Relaxed structures: Hf6RuGa2

In Hf6RuGa2, one Ga atom in 6 was replaced by Ge, Cd or Pb. All runs used one cell of 27 atoms, in which the atoms and the lattice relaxed.

Hf6RuGa2 (P-62m), relaxed in r2SCAN+SOC:
{"group": "P-62m", "cell": {"a": 7.827, "c": 3.312}, "sites": [["Ga", "2d", "1/3", "2/3", 0.5], ["Hf", "3f", 0, 0.399, 0], ["Hf", "3g", 0, 0.7386, 0.5], ["Ru", "1a", 0, 0, 0]]}

Hf6RuGa2 (P-62m), relaxed in HSE06:
{"group": "P-62m", "cell": {"a": 7.879, "c": 3.316}, "sites": [["Ga", "2d", "1/3", "2/3", 0.5], ["Hf", "3f", 0, 0.6025, 0], ["Hf", "3g", 0, 0.2599, 0.5], ["Ru", "1a", 0, 0, 0]]}

Hf6RuGa2 (P-62m), relaxed in HSE12s:
{"group": "P-62m", "cell": {"a": 7.886, "c": 3.323}, "sites": [["Ga", "2d", "1/3", "2/3", 0.5], ["Hf", "3f", 0, 0.3979, 0], ["Hf", "3g", 0, 0.7413, 0.5], ["Ru", "1a", 0, 0, 0]]}

Ge substituting for Ga in Hf6RuGa2 (P-62m), 1 in 6, relaxed in r2SCAN:
{"group": "P-6", "cell": {"a": 7.82, "c": 9.958}, "sites": [["Ga", "1c", "1/3", "2/3", 0], ["Ga", "2g", 0, 0, 0.343], ["Ga", "2h", "1/3", "2/3", 0.3282], ["Ge", "1a", 0, 0, 0], ["Hf", "3j", 0.4054, 0.334, 0], ["Hf", "3k", 0.069, 0.3391, 0.5], ["Hf", "6l", 0.0643, 0.3275, 0.1672], ["Hf", "6l", 0.4069, 0.3345, 0.3336], ["Ru", "1f", "2/3", "1/3", 0.5], ["Ru", "2i", "2/3", "1/3", 0.1657]]}

Ge substituting for Ga in Hf6RuGa2 (P-62m), 1 in 6, relaxed in PBEsol:
{"group": "P-6", "cell": {"a": 7.768, "c": 9.843}, "sites": [["Ga", "1c", "1/3", "2/3", 0], ["Ga", "2g", 0, 0, 0.3418], ["Ga", "2h", "1/3", "2/3", 0.3287], ["Ge", "1a", 0, 0, 0], ["Hf", "3j", 0.4036, 0.334, 0], ["Hf", "3k", 0.0683, 0.3383, 0.5], ["Hf", "6l", 0.0641, 0.3279, 0.1671], ["Hf", "6l", 0.4049, 0.3344, 0.3337], ["Ru", "1f", "2/3", "1/3", 0.5], ["Ru", "2i", "2/3", "1/3", 0.1658]]}

Ge substituting for Ga in Hf6RuGa2 (P-62m), 1 in 6, relaxed in r2SCAN+SOC:
{"group": "P-6", "cell": {"a": 7.816, "c": 9.947}, "sites": [["Ga", "1c", "1/3", "2/3", 0], ["Ga", "2g", 0, 0, 0.3429], ["Ga", "2h", "1/3", "2/3", 0.3283], ["Ge", "1a", 0, 0, 0], ["Hf", "3j", 0.4052, 0.334, 0], ["Hf", "3k", 0.0688, 0.339, 0.5], ["Hf", "6l", 0.0641, 0.3275, 0.1672], ["Hf", "6l", 0.4067, 0.3345, 0.3336], ["Ru", "1f", "2/3", "1/3", 0.5], ["Ru", "2i", "2/3", "1/3", 0.1657]]}

Ge substituting for Ga in Hf6RuGa2 (P-62m), 1 in 6, relaxed in HSE06:
{"group": "P-6", "cell": {"a": 7.866, "c": 9.959}, "sites": [["Ga", "1c", "1/3", "2/3", 0], ["Ga", "2g", 0, 0, 0.3436], ["Ga", "2h", "1/3", "2/3", 0.3281], ["Ge", "1a", 0, 0, 0], ["Hf", "3j", 0.4061, 0.3337, 0], ["Hf", "3k", 0.0672, 0.3389, 0.5], ["Hf", "6l", 0.0626, 0.3271, 0.1672], ["Hf", "6l", 0.4085, 0.3348, 0.3336], ["Ru", "1f", "2/3", "1/3", 0.5], ["Ru", "2i", "2/3", "1/3", 0.1652]]}

Ge substituting for Ga in Hf6RuGa2 (P-62m), 1 in 6, relaxed in HSE12s:
{"group": "P-6", "cell": {"a": 7.872, "c": 9.978}, "sites": [["Ga", "1c", "1/3", "2/3", 0], ["Ga", "2g", 0, 0, 0.3436], ["Ga", "2h", "1/3", "2/3", 0.328], ["Ge", "1a", 0, 0, 0], ["Hf", "3j", 0.4071, 0.3337, 0], ["Hf", "3k", 0.0677, 0.3391, 0.5], ["Hf", "6l", 0.063, 0.327, 0.1672], ["Hf", "6l", 0.4097, 0.3348, 0.3335], ["Ru", "1f", "2/3", "1/3", 0.5], ["Ru", "2i", "2/3", "1/3", 0.165]]}

Cd substituting for Ga in Hf6RuGa2 (P-62m), 1 in 6, relaxed in r2SCAN:
{"group": "P-6", "cell": {"a": 7.862, "c": 9.986}, "sites": [["Cd", "1a", 0, 0, 0], ["Ga", "1c", "1/3", "2/3", 0], ["Ga", "2g", 0, 0, 0.3268], ["Ga", "2h", "1/3", "2/3", 0.3438], ["Hf", "3j", 0.412, 0.3367, 0], ["Hf", "3k", 0.0625, 0.3276, 0.5], ["Hf", "6l", 0.0699, 0.3456, 0.1707], ["Hf", "6l", 0.4038, 0.3311, 0.3339], ["Ru", "1f", "2/3", "1/3", 0.5], ["Ru", "2i", "2/3", "1/3", 0.1703]]}

Cd substituting for Ga in Hf6RuGa2 (P-62m), 1 in 6, relaxed in PBEsol:
{"group": "P-6", "cell": {"a": 7.811, "c": 9.852}, "sites": [["Cd", "1a", 0, 0, 0], ["Ga", "1c", "1/3", "2/3", 0], ["Ga", "2g", 0, 0, 0.3279], ["Ga", "2h", "1/3", "2/3", 0.3423], ["Hf", "3j", 0.4097, 0.3367, 0], ["Hf", "3k", 0.0623, 0.3285, 0.5], ["Hf", "6l", 0.0687, 0.3445, 0.1706], ["Hf", "6l", 0.4019, 0.3315, 0.3338], ["Ru", "1f", "2/3", "1/3", 0.5], ["Ru", "2i", "2/3", "1/3", 0.1703]]}

Cd substituting for Ga in Hf6RuGa2 (P-62m), 1 in 6, relaxed in r2SCAN+SOC:
{"group": "P-6", "cell": {"a": 7.858, "c": 9.975}, "sites": [["Cd", "1a", 0, 0, 0], ["Ga", "1c", "1/3", "2/3", 0], ["Ga", "2g", 0, 0, 0.3269], ["Ga", "2h", "1/3", "2/3", 0.3436], ["Hf", "3j", 0.4117, 0.3367, 0], ["Hf", "3k", 0.0623, 0.3277, 0.5], ["Hf", "6l", 0.0698, 0.3456, 0.1706], ["Hf", "6l", 0.4037, 0.3311, 0.3339], ["Ru", "1f", "2/3", "1/3", 0.5], ["Ru", "2i", "2/3", "1/3", 0.1702]]}

Cd substituting for Ga in Hf6RuGa2 (P-62m), 1 in 6, relaxed in HSE06:
{"group": "P-6", "cell": {"a": 7.917, "c": 9.978}, "sites": [["Cd", "1a", 0, 0, 0], ["Ga", "1c", "1/3", "2/3", 0], ["Ga", "2g", 0, 0, 0.3266], ["Ga", "2h", "1/3", "2/3", 0.3438], ["Hf", "3j", 0.4133, 0.3369, 0], ["Hf", "3k", 0.0611, 0.3282, 0.5], ["Hf", "6l", 0.0682, 0.3455, 0.1706], ["Hf", "6l", 0.4052, 0.3308, 0.3337], ["Ru", "1f", "2/3", "1/3", 0.5], ["Ru", "2i", "2/3", "1/3", 0.1699]]}

Cd substituting for Ga in Hf6RuGa2 (P-62m), 1 in 6, relaxed in HSE12s:
{"group": "P-6", "cell": {"a": 7.925, "c": 9.997}, "sites": [["Cd", "1a", 0, 0, 0], ["Ga", "1c", "1/3", "2/3", 0], ["Ga", "2g", 0, 0, 0.3269], ["Ga", "2h", "1/3", "2/3", 0.3438], ["Hf", "3j", 0.4143, 0.3368, 0], ["Hf", "3k", 0.0614, 0.3282, 0.5], ["Hf", "6l", 0.0687, 0.3456, 0.1705], ["Hf", "6l", 0.4064, 0.3308, 0.3337], ["Ru", "1f", "2/3", "1/3", 0.5], ["Ru", "2i", "2/3", "1/3", 0.1698]]}

Pb substituting for Ga in Hf6RuGa2 (P-62m), 1 in 6, relaxed in r2SCAN:
{"group": "P-6", "cell": {"a": 7.88, "c": 10.001}, "sites": [["Ga", "1c", "1/3", "2/3", 0], ["Ga", "2g", 0, 0, 0.3357], ["Ga", "2h", "1/3", "2/3", 0.3438], ["Hf", "3j", 0.4153, 0.3393, 0], ["Hf", "3k", 0.0634, 0.3307, 0.5], ["Hf", "6l", 0.071, 0.3461, 0.1736], ["Hf", "6l", 0.4054, 0.3322, 0.3345], ["Pb", "1a", 0, 0, 0], ["Ru", "1f", "2/3", "1/3", 0.5], ["Ru", "2i", "2/3", "1/3", 0.1704]]}

Pb substituting for Ga in Hf6RuGa2 (P-62m), 1 in 6, relaxed in PBEsol:
{"group": "P-6", "cell": {"a": 7.827, "c": 9.886}, "sites": [["Ga", "1c", "1/3", "2/3", 0], ["Ga", "2g", 0, 0, 0.3356], ["Ga", "2h", "1/3", "2/3", 0.3433], ["Hf", "3j", 0.414, 0.3394, 0], ["Hf", "3k", 0.0629, 0.3309, 0.5], ["Hf", "6l", 0.0706, 0.3458, 0.1737], ["Hf", "6l", 0.4032, 0.3324, 0.3348], ["Pb", "1a", 0, 0, 0], ["Ru", "1f", "2/3", "1/3", 0.5], ["Ru", "2i", "2/3", "1/3", 0.1711]]}

Pb substituting for Ga in Hf6RuGa2 (P-62m), 1 in 6, relaxed in r2SCAN+SOC:
{"group": "P-6", "cell": {"a": 7.873, "c": 9.996}, "sites": [["Ga", "1c", "1/3", "2/3", 0], ["Ga", "2g", 0, 0, 0.3364], ["Ga", "2h", "1/3", "2/3", 0.3433], ["Hf", "3j", 0.4149, 0.3392, 0], ["Hf", "3k", 0.0635, 0.3313, 0.5], ["Hf", "6l", 0.0707, 0.3456, 0.1736], ["Hf", "6l", 0.4053, 0.3323, 0.3346], ["Pb", "1a", 0, 0, 0], ["Ru", "1f", "2/3", "1/3", 0.5], ["Ru", "2i", "2/3", "1/3", 0.1702]]}

Pb substituting for Ga in Hf6RuGa2 (P-62m), 1 in 6, relaxed in HSE06:
{"group": "P-6", "cell": {"a": 7.926, "c": 10.001}, "sites": [["Ga", "1c", "1/3", "2/3", 0], ["Ga", "2g", 0, 0, 0.3367], ["Ga", "2h", "1/3", "2/3", 0.3432], ["Hf", "3j", 0.4157, 0.3389, 0], ["Hf", "3k", 0.0621, 0.3313, 0.5], ["Hf", "6l", 0.0688, 0.3449, 0.1732], ["Hf", "6l", 0.407, 0.3323, 0.3341], ["Pb", "1a", 0, 0, 0], ["Ru", "1f", "2/3", "1/3", 0.5], ["Ru", "2i", "2/3", "1/3", 0.1699]]}

Pb substituting for Ga in Hf6RuGa2 (P-62m), 1 in 6, relaxed in HSE12s:
{"group": "P-6", "cell": {"a": 7.933, "c": 10.02}, "sites": [["Ga", "1c", "1/3", "2/3", 0], ["Ga", "2g", 0, 0, 0.3364], ["Ga", "2h", "1/3", "2/3", 0.343], ["Hf", "3j", 0.4167, 0.3386, 0], ["Hf", "3k", 0.0625, 0.3311, 0.5], ["Hf", "6l", 0.0692, 0.3449, 0.1729], ["Hf", "6l", 0.4081, 0.3324, 0.3342], ["Pb", "1a", 0, 0, 0], ["Ru", "1f", "2/3", "1/3", 0.5], ["Ru", "2i", "2/3", "1/3", 0.1699]]}
